Relaxed structures: HfAu2

In HfAu2, every Hf atom was replaced by Y, Nb or Ta. Each began in the structure of HfAu2, and the atoms and the lattice relaxed within its symmetry.

HfAu2 (I4/mmm), relaxed in BEEF-vdW (VASP):
{"group": "I4/mmm", "cell": {"a": 3.581, "c": 8.884}, "sites": [["Au", "4e", 0, 0, 0.3333], ["Hf", "2a", 0, 0, 0]]}

HfAu2 (I4/mmm), relaxed in optB88-vdW (CP2K):
{"group": "I4/mmm", "cell": {"a": 3.575, "c": 8.743}, "sites": [["Au", "4e", 0, 0, 0.3332], ["Hf", "2a", 0, 0, 0]]}

YAu2 (I4/mmm), relaxed in BEEF-vdW (VASP):
{"group": "I4/mmm", "cell": {"a": 3.774, "c": 9.161}, "sites": [["Au", "4e", 0, 0, 0.3358], ["Y", "2a", 0, 0, 0]]}

YAu2 (I4/mmm), relaxed in r2SCAN+rVV10 (VASP):
{"group": "I4/mmm", "cell": {"a": 3.708, "c": 8.997}, "sites": [["Au", "4e", 0, 0, 0.3345], ["Y", "2a", 0, 0, 0]]}

YAu2 (I4/mmm), relaxed in optB88-vdW (CP2K):
{"group": "I4/mmm", "cell": {"a": 3.741, "c": 9.049}, "sites": [["Au", "4e", 0, 0, 0.3351], ["Y", "2a", 0, 0, 0]]}

NbAu2 (I4/mmm), unstable to distortion according to a learned potential, relaxed in BEEF-vdW (VASP):
{"group": "I4/mmm", "cell": {"a": 3.476, "c": 8.995}, "sites": [["Au", "4e", 0, 0, 0.3324], ["Nb", "2a", 0, 0, 0]]}

NbAu2 (I4/mmm), unstable to distortion according to a learned potential, relaxed in r2SCAN+rVV10 (VASP):
{"group": "I4/mmm", "cell": {"a": 3.434, "c": 8.807}, "sites": [["Au", "4e", 0, 0, 0.3314], ["Nb", "2a", 0, 0, 0]]}

NbAu2 (I4/mmm), unstable to distortion according to a learned potential, relaxed in optB88-vdW (CP2K):
{"group": "I4/mmm", "cell": {"a": 3.484, "c": 8.841}, "sites": [["Au", "4e", 0, 0, 0.3318], ["Nb", "2a", 0, 0, 0]]}

TaAu2 (I4/mmm), unstable to distortion according to a learned potential, relaxed in LDA (Quantum ESPRESSO):
{"group": "I4/mmm", "cell": {"a": 3.391, "c": 8.652}, "sites": [["Au", "4e", 0, 0, 0.3312], ["Ta", "2a", 0, 0, 0]]}

TaAu2 (I4/mmm), unstable to distortion according to a learned potential, relaxed in r2SCAN+rVV10 (VASP):
{"group": "I4/mmm", "cell": {"a": 3.405, "c": 8.894}, "sites": [["Au", "4e", 0, 0, 0.3312], ["Ta", "2a", 0, 0, 0]]}

TaAu2 (I4/mmm), unstable to distortion according to a learned potential, relaxed in optB88-vdW (CP2K):
{"group": "I4/mmm", "cell": {"a": 3.46, "c": 8.843}, "sites": [["Au", "4e", 0, 0, 0.3321], ["Ta", "2a", 0, 0, 0]]}

TaAu2 (I4/mmm), held on the lattice of HfAu2, relaxed in r2SCAN (our DFT code):
{"group": "I4/mmm", "cell": {"a": 3.554, "c": 8.713}, "sites": [["Au", "4e", 0, 0, 0.332], ["Ta", "2a", 0, 0, 0]]}

TaAu2 (I4/mmm), held on the lattice of HfAu2, relaxed in PBEsol (our DFT code):
{"group": "I4/mmm", "cell": {"a": 3.524, "c": 8.675}, "sites": [["Au", "4e", 0, 0, 0.332], ["Ta", "2a", 0, 0, 0]]}

TaAu2 (I4/mmm), held on the lattice of HfAu2, relaxed in BEEF-vdW (VASP):
{"group": "I4/mmm", "cell": {"a": 3.581, "c": 8.884}, "sites": [["Au", "4e", 0, 0, 0.3329], ["Ta", "2a", 0, 0, 0]]}

TaAu2 (I4/mmm), held on the lattice of HfAu2, relaxed in LDA (Quantum ESPRESSO):
{"group": "I4/mmm", "cell": {"a": 3.493, "c": 8.588}, "sites": [["Au", "4e", 0, 0, 0.3319], ["Ta", "2a", 0, 0, 0]]}

TaAu2 (I4/mmm), held on the lattice of HfAu2, relaxed in r2SCAN+rVV10 (VASP):
{"group": "I4/mmm", "cell": {"a": 3.537, "c": 8.685}, "sites": [["Au", "4e", 0, 0, 0.3318], ["Ta", "2a", 0, 0, 0]]}

TaAu2 (I4/mmm), held on the lattice of HfAu2, relaxed in optB88-vdW (CP2K):
{"group": "I4/mmm", "cell": {"a": 3.576, "c": 8.743}, "sites": [["Au", "4e", 0, 0, 0.3328], ["Ta", "2a", 0, 0, 0]]}
